Sr4PSbI2 (P2/m)

The starting structure is a calculated one from the Alexandria database (agm004842348).

How was it computed?
The geometry is from HSE06 (VASP, 450 eV cutoff) under symmetry constraints. Values from r2SCAN (VASP) and the machine-learned potential PET-MAD-S 1.6 follow a separate relaxation.

Computing times, on virtual CPUs of a shared Intel Xeon server
Method | k-points | One run
HSE06 (VASP) | 2×3×2 | not given
r2SCAN (VASP) | 4×6×4 | not given
SCAN (GPAW) | 4×6×4 | 7.7 min on 6 CPUs
TM (VASP) | 4×6×4 | not given
DSH (VASP) | 2×3×2 | not given
PET-MAD-S 1.6 | n/a | under 1 s on 1 CPU
One run is the wall time to compute the 8-atom cell from scratch, at fixed geometry with those k-points, plus any analysis of its bands, orbitals and charges, which differs between methods. One run of DSH (VASP) leaves out the run for its permittivity. Semilocal runs correct the energies, forces and stresses of HSE06 (VASP) for a coarse k-mesh, and a single run's time leaves them out.

Spin-orbit coupling is left out of the properties listed below, though the crystal holds I and Sb. The formation energy's elemental references include the I2 molecule and orthorhombic P. The HSE06 k-mesh is coarse, which can put its gap about 0.1 eV off.

Where are the atoms?
{"space_group": "P2/m (No. 10)", "abc_angstrom": [8.15, 4.687, 8.343], "angles": [90, 109.07, 90], "sites": [["P", "1e", 0.5, 0.5, 0], ["Sr", "2m", 0.7207, 0, 0.1982], ["Sr", "2n", 0.2497, 0.5, 0.2027], ["Sb", "1a", 0, 0, 0], ["I", "1f", 0, 0.5, 0.5], ["I", "1g", 0.5, 0, 0.5]]}

What is known of its stability?
At 0 K, PBEsol in the program VASP finds no imaginary vibration at the zone centre.

What does the calculation predict?
Property | Method and value
Band gap (eV) | HSE06 gives 1.75, r2SCAN gives 1.40
Formation energy (eV/atom) | HSE06 gives −1.546, r2SCAN gives −1.671, PET-MAD-S 1.6 gives −1.687
Volume per atom (Å³) | HSE06 gives 37.65, r2SCAN gives 37.63, PET-MAD-S 1.6 gives 37.32
Bulk modulus (GPa) | HSE06 gives 26, r2SCAN gives 27, PET-MAD-S 1.6 gives 27
Shear modulus (GPa) | HSE06 gives 16, r2SCAN gives 17, PET-MAD-S 1.6 gives 17

In HSE06 the valence edge is mainly Sb p. PBEsol in the program VASP disagrees on the band gap, giving 0.93 eV.